Au2SnBi (P3m1)

This crystal was built from Cu2SnBi (P-3m1; itself made from SnCu by substitution) by rearranging the Sn and Bi atoms into a pattern of space group P3m1, then replacing Cu by Au.

Method
The geometry is from r2SCAN (VASP, 500 eV cutoff) under symmetry constraints. Values from PBEsol (VASP) and the machine-learned potential SevenNet-l3i5 follow a separate relaxation.

Computing times, on virtual CPUs of a shared Intel Xeon server
Method | k-points | One run
r2SCAN (VASP) | 8×8×2 | not given
r2SCAN (GPAW) | 8×8×2 | 27 min on 8 CPUs
PBEsol (VASP) | 8×8×2 | not given
MGGAC (VASP) | 8×8×2 | not given
SevenNet-l3i5 | n/a | under 1 s on 1 CPU
One run is the wall time to compute the 16-atom cell from scratch, at fixed geometry with those k-points, plus any analysis of its bands, orbitals and charges, which differs between methods.

The density of states is a broadened average over interpolated bands, and can be 20% or more from the value at the Fermi level itself.

Structure
The crystal is trigonal (P3m1). Its primitive cell in extended XYZ format, in Å:
16
Lattice="4.4767 0 0 -2.2384 3.877 0 0 0 22.5469" pbc="T T T"
Au 0 0 0.079
Au 0 0 11.227
Au 0 0 2.828
Au 0 0 13.98
Au 0 0 5.716
Au 0 0 16.865
Au 0 0 8.476
Au 0 0 19.742
Sn 0 2.585 1.437
Sn 0 2.585 12.607
Sn 2.238 1.292 9.847
Sn 0 2.585 7.104
Bi 2.238 1.292 21.172
Bi 2.238 1.292 4.288
Bi 2.238 1.292 15.427
Bi 0 2.585 18.305

Properties
Property | Method and value
Formation energy (eV/atom) | r2SCAN gives −0.061, PBEsol gives −0.123, SevenNet-l3i5 gives −0.116
Volume per atom (Å³) | r2SCAN gives 24.46, PBEsol gives 23.87, SevenNet-l3i5 gives 25.23
Bulk modulus (GPa) | SevenNet-l3i5 gives 71
Density of states within 0.4 eV of E_F (states/eV per atom) | r2SCAN gives 0.39, PBEsol gives 0.40

It has no band gap in r2SCAN.

Stability
At 0 K, SevenNet-l3i5 finds no imaginary vibration in a supercell of 64 atoms.